VMnFe6 (P-6m2)

VMnFe6 was built from VMnCo6 (P-6m2; itself made from WRh3 by substitution) by replacing Co by Fe.

Method
The geometry is from PBEsol (Quantum ESPRESSO, 45 Ry cutoff) under symmetry constraints. Single-point runs followed with all-electron LDA (VWN) (FLEUR). Values from the machine-learned potential MACE-MPA-0 follow a separate relaxation.

Computing times, on virtual CPUs of a shared server
Method | k-points | One run
PBEsol (Quantum ESPRESSO) | 8×8×9 | 3.1 min on 8 CPUs
LDA (VWN) (FLEUR) | 8×8×9 | not given
r2SCAN (VASP) | 8×8×9 | not given
MACE-MPA-0 | n/a | under 1 s on 1 CPU
One run is the wall time to compute the 8-atom cell from scratch, at fixed geometry with those k-points, plus any analysis of its bands, orbitals and charges, which differs between methods.

The density of states is a broadened average over interpolated bands, and can be 20% or more from the value at the Fermi level itself. The formation energy's elemental references include antiferromagnetic fcc Mn. The spins were started parallel, and another order may lie lower.

Structure
data_VMnFe6
_symmetry_space_group_name_H-M 'P-6m2'
_symmetry_Int_Tables_number 187
_cell_length_a 4.909
_cell_length_b 4.909
_cell_length_c 3.952
_cell_angle_alpha 90
_cell_angle_beta 90
_cell_angle_gamma 120
loop_
_atom_site_label
_atom_site_fract_x
_atom_site_fract_y
_atom_site_fract_z
V1 0.6667 0.3333 0
Mn1 0 0 0.5
Fe1 0.167 0.334 0
Fe2 0.0082 0.5041 0.5

Properties
Formation energy (eV/atom): MACE-MPA-0 gives 0.034
Volume per atom (Å³): MACE-MPA-0 gives 11.13
Bulk modulus (GPa): MACE-MPA-0 gives 78
Density of states at E_F (states/eV per atom): LDA (VWN) gives 1.48

Stability
At 0 K, MACE-MPA-0 finds no imaginary vibration in a supercell of 64 atoms.